Relaxed structures: Co2SnWO7

In Co2SnWO7, every Sn atom was replaced by Si or Ge. Each began in the structure of Co2SnWO7, and the atoms and the lattice relaxed within its symmetry.

Co2GeWO7 (Cm), held on the lattice of Co2SnWO7, spin-polarized, relaxed in PBEsol (GPAW):
{"group": "Cm", "cell": {"a": 6.72, "b": 8.437, "c": 5.341, "beta": 104.58}, "sites": [["Co", "4b", 0.0291, 0.1995, 0.9343], ["Ge", "2a", 0.2692, 0, 0.6048], ["O", "2a", 0.0038, 0.5, 0.5048], ["O", "2a", 0.0466, 0, 0.3392], ["O", "2a", 0.4108, 0.5, 0.7572], ["O", "4b", 0.1974, 0.3278, 0.2109], ["O", "4b", 0.2814, 0.1755, 0.7991], ["W", "2a", 0.2538, 0.5, 0.4054]]}
